Computed properties of Ta2VN3 (Cm)

Ta2VN3 was built from Ta2NbN3 (Cm; itself made from TaN by substitution) by replacing Nb by V.

Structure relaxed by r2SCAN in a DFT program. Relaxed separately: PBEsol and the machine-learned potential PET-OMAD-S.

Computing times, on virtual CPUs of a shared AMD EPYC server
Method | k-points | One run
r2SCAN | 13×13×6 | 1.9 min on 1 CPU
PBEsol | 13×13×6 | 83 s on 1 CPU
r2SCAN+SOC | 13×13×6 | 2.4 min on 2 CPUs
HSE06 | 11×11×5 | 86 s on 4 CPUs
PET-OMAD-S | n/a | under 1 s on 1 CPU
PBEsol+DMFT (w2dynamics) | 12×12×6 | not given
One run is the wall time to compute the 6-atom cell from scratch, at fixed geometry with those k-points, plus any analysis of its bands, orbitals and charges, which differs between methods. DMFT's k-points and times are for primitive cells, which can have fewer atoms, and one run covers its bands and all the iterations of its loop.

The density of states is a broadened average over interpolated bands, and can be 20% or more from the value at the Fermi level itself.

The crystal is monoclinic (Cm). Its primitive cell in extended XYZ format, in Å:
6
Lattice="3.7509 -1.4458 -0.0136 3.7509 1.4458 -0.0136 -1.1862 0 5.5893" pbc="T T T"
N 3.187 0 0.582
N 5.311 0 2.476
N -0.072 0 4.351
V 5.253 0 4.649
Ta 1.056 0 0.882
Ta 3.16 0 2.82

At 0 K, PBEsol finds no imaginary vibration in a supercell of 300 atoms.

Property | r2SCAN | PBEsol | PET-OMAD-S
Formation energy (eV/atom) | −1.317 | −1.316 | −1.346
Volume per atom (Å³) | 10.10 | 9.95 | 9.97
Bulk modulus (GPa) | n/a | 355 | 312
Density of states at E_F (states/eV per atom) | 0.06 | 0.09 | n/a
Shear modulus (GPa) | n/a | 250 | 213
Debye temperature from elasticity (K) | n/a | 680 | 629
Highest phonon at Γ (cm⁻¹) | n/a | 683 | 655

It has no band gap in r2SCAN, and the states at the Fermi level are mainly V d and Ta d. It has none in HSE06 either. Dynamical mean-field theory (PBEsol+DMFT in w2dynamics; U = 5.8 eV and J = 0.64 eV on V d; a static U of 6 eV on N p) describes the paramagnet at 600 K. Such results depend on U and J, and some true Mott insulators stay metals. The paramagnet is a Fermi liquid. It has a mass enhancement of 1.2 and no large unscreened d moment.